Crystal record: Sn2GeCSi4O16 (C2)

Sn2GeCSi4O16 was derived from SnGeSi2O8 (C2; itself made from SiO2 by substitution) by replacing 50% of the Ge by C in an ordered pattern.

PBE: plane-wave DFT (VASP), gave the structure
HSE06@PBE: hybrid DFT (GPAW), at the PBE geometry
MACE-MPA-0: machine-learned potential, relaxed for itself

Computing times, on virtual CPUs of a shared server
Method | k-points | One run
PBE (VASP) | 3×3×3 | not given
revTPSS (VASP) | 3×3×3 | not given
HSE06@PBE (GPAW) | 2×2×2 | 4.7 min on 6 CPUs
MACE-MPA-0 | n/a | under 1 s on 1 CPU
One run is the wall time to compute the 24-atom cell from scratch, at fixed geometry with those k-points, plus any analysis of its bands, orbitals and charges, which differs between methods.

The formation energy's elemental references include diamond-cubic C.

data_Sn2GeCSi4O16
_symmetry_space_group_name_H-M 'C2'
_symmetry_Int_Tables_number 5
_cell_length_a 15.998
_cell_length_b 6.989
_cell_length_c 7.037
_cell_angle_alpha 90
_cell_angle_beta 116.06
_cell_angle_gamma 90
loop_
_atom_site_label
_atom_site_fract_x
_atom_site_fract_y
_atom_site_fract_z
O1 0.0391 0.9677 0.2164
O2 0.016 0.4338 0.6733
O3 0.2917 0.9964 0.1207
O4 0.2183 0.0752 0.4662
O5 0.4097 0.1708 0.0013
O6 0.0793 0.2051 0.5477
O7 0.1278 0.296 0.0606
O8 0.3651 0.3459 0.3824
Si1 0.1157 0.0241 0.4527
Si2 0.3901 0.9746 0.1034
C1 0 0.3149 0.5
Ge1 0 0.8121 0
Sn1 0.2501 0.1969 0.2544

At 0 K, MACE-MPA-0 finds no imaginary vibration at the zone centre. Its PBE energy of mixing from SnGeSi2O8 and SnCSi2O8 in the C2 structure is −3 meV/atom.

Band gap (eV): PBE gives 3.14, HSE06@PBE gives 4.98
Formation energy (eV/atom): PBE gives −2.015, MACE-MPA-0 gives −2.169
Volume per atom (Å³): PBE gives 14.73, MACE-MPA-0 gives 14.96
Bulk modulus (GPa): MACE-MPA-0 gives 24

In PBE the gap is nearly direct in this ordered cell; the valence edge is mainly O p; the conduction edge is mainly O p, Sn s and O s.